Relaxed structures: ZrGe3Si2N8

In ZrGe3Si2N8, one N atom in 16 (next to 1 Si) was replaced by C or Se. All runs used one cell of 28 atoms, in which the atoms and the lattice relaxed.

ZrGe3Si2N8 (R-3m), relaxed in PBEsol (Quantum ESPRESSO):
{"group": "R-3m", "cell": {"a": 5.857, "c": 14.23}, "sites": [["Ge", "9d", 0, 0.5, 0.5], ["N", "6c", 0, 0, 0.2445], ["N", "18h", 0.005, 0.5025, 0.2456], ["Si", "6c", 0, 0, 0.3801], ["Zr", "3a", 0, 0, 0]]}

C substituting for N (next to 1 Si) in ZrGe3Si2N8 (R-3m), 1 in 16, spin-polarized, relaxed in PBEsol (Quantum ESPRESSO):
28
Lattice="2.9404 5.0929 0 2.9573 -5.1027 -0.0228 2.983 1.6731 -9.4523" pbc="T T T"
Si 5.928 -0.027 -8.816
N 5.941 -1.709 -8.224
N 4.475 0.812 -8.211
N 7.391 0.802 -8.224
N 5.936 3.363 -8.195
Ge 4.476 -2.584 -7.095
Ge 3.003 -0.025 -7.118
Ge 4.463 2.505 -7.118
N 4.49 -0.879 -5.965
N 5.946 1.643 -5.965
N 2.998 1.664 -6.003
N 4.419 4.239 -5.964
Si 5.924 -0.025 -5.377
Zr 5.882 3.394 -4.75
Si 2.991 1.669 -4.109
N 2.949 0.019 -3.502
N 5.905 -0.014 -3.484
N 4.398 2.53 -3.502
C 4.464 -2.577 -3.415
Ge 4.395 -0.842 -2.418
Ge 5.867 1.708 -2.418
Ge 4.412 4.243 -2.362
N 4.39 0.861 -1.272
N 2.925 -1.689 -1.243
N 1.508 0.854 -1.228
N 2.954 3.36 -1.228
Si 2.95 1.692 -0.67
Zr 5.876 0.003 -0.062

Se substituting for N (next to 1 Si) in ZrGe3Si2N8 (R-3m), 1 in 16, relaxed in PBEsol (Quantum ESPRESSO):
28
Lattice="2.9705 5.1451 0 3.0566 -5.1948 -0.0122 3.0193 1.6869 -9.6272" pbc="T T T"
Si 6.08 -0.08 -8.941
N 6.077 -1.78 -8.353
N 4.583 0.784 -8.407
N 7.55 0.772 -8.353
N 6.019 3.385 -8.356
Ge 3.117 -0.036 -7.347
Ge 4.56 2.464 -7.347
Ge 4.594 -2.652 -7.178
N 3.125 1.626 -6.171
N 4.49 -0.878 -6.08
N 5.976 1.696 -6.08
N 4.273 4.393 -6.028
Si 5.92 0.012 -5.45
Zr 5.733 3.55 -5.008
Si 3.457 1.434 -4.366
Se 4.694 -2.71 -3.699
N 3.104 -0.081 -3.537
N 5.968 -0.016 -3.46
N 4.593 2.498 -3.537
Ge 4.44 4.297 -2.358
Ge 4.432 -0.778 -2.317
Ge 5.861 1.696 -2.317
N 3.017 -1.742 -1.223
N 1.541 0.838 -1.183
N 4.439 0.867 -1.188
N 3.016 3.391 -1.183
Si 2.968 1.716 -0.624
Zr 6.015 -0.043 -0.051
